Relaxed structures: PtCl2Br2

In PtCl2Br2, every Cl atom was replaced by H, F or I. Each began in the structure of PtCl2Br2, and the atoms and the lattice relaxed within its symmetry.

PtCl2Br2 (P2/m), relaxed in rVV10 (our DFT code):
{"group": "P2/m", "cell": {"a": 5.631, "b": 3.776, "c": 5.82, "beta": 93.07}, "sites": [["Br", "2n", 0.2148, 0.5, 0.803], ["Cl", "2m", 0.2975, 0, 0.3032], ["Pt", "1a", 0, 0, 0]]}

PtCl2Br2 (P2/m), relaxed in optB88-vdW (VASP):
{"group": "P2/m", "cell": {"a": 5.597, "b": 3.747, "c": 5.863, "beta": 93.07}, "sites": [["Br", "2n", 0.2167, 0.5, 0.8084], ["Cl", "2m", 0.2941, 0, 0.3021], ["Pt", "1a", 0, 0, 0]]}

PtCl2Br2 (P2/m), relaxed in LDA (SIESTA):
{"group": "P2/m", "cell": {"a": 5.25, "b": 3.682, "c": 5.77, "beta": 91.8}, "sites": [["Br", "2n", 0.2385, 0.5, 0.8125], ["Cl", "2m", 0.292, 0, 0.3089], ["Pt", "1a", 0, 0, 0]]}

PtH2Br2 (Cmmm), unstable to distortion according to a learned potential, relaxed in r2SCAN+D3(BJ) (our DFT code):
{"group": "Cmmm", "cell": {"a": 6.915, "b": 7.223, "c": 3.608}, "sites": [["Br", "4h", 0.2441, 0, 0.5], ["H", "4i", 0, 0.2287, 0], ["Pt", "2a", 0, 0, 0]]}

PtH2Br2 (Cmmm), unstable to distortion according to a learned potential, relaxed in HSE06+D3(BJ) (our DFT code):
{"group": "Cmmm", "cell": {"a": 6.834, "b": 7.073, "c": 3.579}, "sites": [["Br", "4h", 0.2439, 0, 0.5], ["H", "4i", 0, 0.2327, 0], ["Pt", "2a", 0, 0, 0]]}

PtH2Br2 (Cmmm), unstable to distortion according to a learned potential, relaxed in LDA (SIESTA):
{"group": "Cmmm", "cell": {"a": 6.692, "b": 6.871, "c": 3.591}, "sites": [["Br", "4h", 0.2466, 0.5, 0.5], ["H", "4i", 0, 0.2422, 0], ["Pt", "2a", 0, 0, 0]]}

PtF2Br2 (Cmmm), relaxed in r2SCAN+D3(BJ) (our DFT code):
{"group": "Cmmm", "cell": {"a": 7.124, "b": 7.349, "c": 3.634}, "sites": [["Br", "4h", 0.2342, 0, 0.5], ["F", "4i", 0, 0.2661, 0], ["Pt", "2a", 0, 0, 0]]}

PtF2Br2 (Cmmm), relaxed in HSE06+D3(BJ) (our DFT code):
{"group": "Cmmm", "cell": {"a": 7.101, "b": 7.327, "c": 3.61}, "sites": [["Br", "4h", 0.233, 0, 0.5], ["F", "4i", 0, 0.2646, 0], ["Pt", "2a", 0, 0, 0]]}

PtF2Br2 (Cmmm), relaxed in LDA (SIESTA):
{"group": "Cmmm", "cell": {"a": 6.813, "b": 6.831, "c": 3.635}, "sites": [["Br", "4j", 0, 0.245, 0.5], ["F", "4g", 0.2138, 0.5, 0], ["Pt", "2a", 0, 0, 0]]}

PtI2Br2 (P2/m), relaxed in optB88-vdW (VASP):
{"group": "P2/m", "cell": {"a": 5.745, "b": 3.849, "c": 6.806, "beta": 90.1}, "sites": [["Br", "2n", 0.2375, 0.5, 0.1517], ["I", "2m", 0.2844, 0, 0.678], ["Pt", "1a", 0, 0, 0]]}

PtI2Br2 (P2/m), relaxed in r2SCAN+D3(BJ) (our DFT code):
{"group": "P2/m", "cell": {"a": 5.943, "b": 3.731, "c": 6.828, "beta": 93.95}, "sites": [["Br", "2n", 0.212, 0.5, 0.8525], ["I", "2m", 0.3114, 0, 0.3295], ["Pt", "1a", 0, 0, 0]]}

PtI2Br2 (P2/m), relaxed in HSE06+D3(BJ) (our DFT code):
{"group": "P2/m", "cell": {"a": 5.606, "b": 3.779, "c": 6.598, "beta": 90.3}, "sites": [["Br", "2n", 0.2336, 0.5, 0.1502], ["I", "2m", 0.2871, 0, 0.677], ["Pt", "1a", 0, 0, 0]]}

PtI2Br2 (P2/m), relaxed in LDA (SIESTA):
{"group": "P2/m", "cell": {"a": 5.531, "b": 3.74, "c": 6.633, "beta": 91.38}, "sites": [["Br", "2n", 0.2497, 0.5, 0.1535], ["I", "2m", 0.2813, 0, 0.6714], ["Pt", "1a", 0, 0, 0]]}
